Relaxed structures: AuAsS

In AuAsS, a fraction x of the S atoms was replaced by Se. Every composition used one cell of 12 atoms with 4 of these sites, and the atoms and the lattice relaxed.

AuAsS (Pca21), relaxed in rev-vdW-DF2 (Quantum ESPRESSO):
{"group": "Pca2_1", "cell": {"a": 7.888, "b": 5.878, "c": 5.718}, "sites": [["As", "4a", 0.1017, 0.8604, 0.5975], ["Au", "4a", 0.003, 0.7494, 0.0005], ["S", "4a", 0.0907, 0.3591, 0.8961]]}

Au4As4SeS3 (P1), relaxed in rev-vdW-DF2 (Quantum ESPRESSO):
12
Lattice="7.9312 -0.0353 0.0431 -0.028 5.9142 0.0112 0.0335 0.0108 5.7458" pbc="T T T"
Au 4.002 1.443 0.064
As 7.057 0.795 0.581
As 3.155 5.055 0.638
S 3.294 2.096 2.336
S 7.186 3.767 2.291
Au 7.867 1.457 2.865
Au 3.962 4.404 2.937
As 0.759 5.118 3.398
As 4.796 0.794 3.496
Se 0.854 2.15 5.126
S 4.688 3.77 5.204
Au 7.931 4.454 5.768

Au4As4SeS3 (P1), relaxed in r2SCAN+D3(BJ) (VASP):
12
Lattice="8.0066 -0.0394 0.0408 -0.0316 5.8513 0.01 0.0326 0.0096 5.684" pbc="T T T"
Au 4.029 1.42 0.051
As 7.15 0.781 0.584
As 3.208 4.999 0.626
S 3.351 2.071 2.304
S 7.283 3.72 2.271
Au 7.956 1.431 2.833
Au 4.002 4.36 2.893
As 0.738 5.064 3.371
As 4.813 0.782 3.455
Se 0.829 2.13 5.078
S 4.7 3.725 5.141
Au 7.993 4.407 5.706

Au2As2SeS (Pc), relaxed in rev-vdW-DF2 (Quantum ESPRESSO):
{"group": "Pc", "cell": {"a": 5.778, "b": 5.953, "c": 7.96, "beta": 91.15}, "sites": [["As", "2a", 0.1032, 0.1414, 0.1081], ["As", "2a", 0.5957, 0.1338, 0.4027], ["Au", "2a", 0.0015, 0.2406, 0.499], ["Au", "2a", 0.496, 0.2524, 0.0061], ["S", "2a", 0.3969, 0.357, 0.5879], ["Se", "2a", 0.8947, 0.3627, 0.8963]]}

Au4As4Se3S (P1), relaxed in rev-vdW-DF2 (Quantum ESPRESSO):
12
Lattice="7.9741 -0.0185 -0.0331 -0.0152 5.995 0.0103 -0.0265 0.0102 5.8136" pbc="T T T"
Au 4.049 1.486 -0.009
As 7.125 0.783 0.521
As 3.21 5.172 0.595
Se 7.116 3.81 2.247
Se 3.184 2.161 2.316
Au 7.902 1.428 2.834
Au 3.974 4.537 2.931
As 4.835 0.825 3.517
As 0.795 5.175 3.473
Se 0.781 2.162 5.191
S 4.644 3.844 5.215
Au -0.021 4.537 5.774

Au4As4Se3S (P1), relaxed in r2SCAN+D3(BJ) (VASP):
12
Lattice="8.0755 -0.0254 -0.0337 -0.0207 5.9293 0.0089 -0.0276 0.0089 5.7471" pbc="T T T"
As 7.244 0.762 0.522
As 3.276 5.117 0.585
Se 7.232 3.752 2.225
Se 3.253 2.138 2.286
Au 8.019 1.396 2.799
Au 4.029 4.492 2.887
As 0.771 5.114 3.44
As 4.866 0.815 3.475
Se 0.758 2.137 5.137
S 4.669 3.801 5.151
Au 4.06 1.474 5.728
Au -0.041 4.487 5.706

AuAsSe (Pca21), relaxed in rev-vdW-DF2 (Quantum ESPRESSO) (doubtful: two programs disagree under rev-vdW-DF2):
{"group": "Pca2_1", "cell": {"a": 6.018, "b": 5.917, "c": 7.854}, "sites": [["As", "4a", 0.0923, 0.8565, 0.6037], ["Au", "4a", 0.0252, 0.7608, 0.9921], ["Se", "4a", 0.1314, 0.355, 0.8982]]}

AuAsSe (Pca21), relaxed in r2SCAN+D3(BJ) (VASP) (doubtful: two programs disagree under rev-vdW-DF2):
{"group": "Pca2_1", "cell": {"a": 5.941, "b": 5.844, "c": 7.979}, "sites": [["As", "4a", 0.0924, 0.8568, 0.5995], ["Au", "4a", 0.0255, 0.7609, 0.9926], ["Se", "4a", 0.1316, 0.3547, 0.9019]]}
